Relaxed structures: SiO2

The amount of F in SiO2 was varied, by putting it in place of one O atom in cells of 24, 12 and 6 atoms. In each cell the atoms and the lattice relaxed.

F substituting for O in SiO2 (P42/mnm), 6.25% F, relaxed in PBE (GPAW):
{"group": "Imm2", "cell": {"a": 6.049, "b": 10.984, "c": 6.155}, "sites": [["F", "2a", 0, 0, 0.7115], ["O", "2a", 0, 0, 0.3121], ["O", "2b", 0, 0.5, 0.3076], ["O", "2b", 0, 0.5, 0.6909], ["O", "4d", 0, 0.2528, 0.6905], ["O", "4d", 0, 0.2546, 0.3038], ["O", "8e", 0.1921, 0.1251, 0.0019], ["O", "8e", 0.1938, 0.3756, 0.9988], ["Si", "2a", 0, 0, 0.0259], ["Si", "2b", 0, 0.5, 0.9992], ["Si", "4d", 0, 0.1343, 0.4871], ["Si", "4d", 0, 0.2503, 0.9936], ["Si", "4d", 0, 0.3773, 0.4999]]}

F substituting for O in SiO2 (P42/mnm), 12.5% F, relaxed in PBE (GPAW):
12
Lattice="4.4627 0.2604 2.7712 0.2604 4.4627 2.7712 -4.4627 -0.2604 2.7712" pbc="T T T"
O -0.799 0.853 1.477
Si -4.254 -0.052 2.771
O -2.987 1.216 2.771
O 1.569 1.569 2.771
F -1.304 2.898 2.771
O -0.799 0.853 4.066
Si 2.303 2.303 4.116
Si -2.16 2.043 4.197
O 1.113 3.664 4.248
O -1.207 2.995 5.542
Si 0.048 4.251 5.542
O 1.113 3.664 6.837

F substituting for O in SiO2 (P42/mnm), 25% F, spin-polarized, relaxed in PBE (GPAW) (doubtful):
6
Lattice="0 0 2.637 5.6173 1.3051 0 1.3051 5.6173 0" pbc="T T T"
O 2.408 2.408 0
F 5.413 5.413 0
Si 6.554 6.554 0
O 4.714 2.001 1.318
Si 3.137 3.137 1.318
O 2.001 4.714 1.318
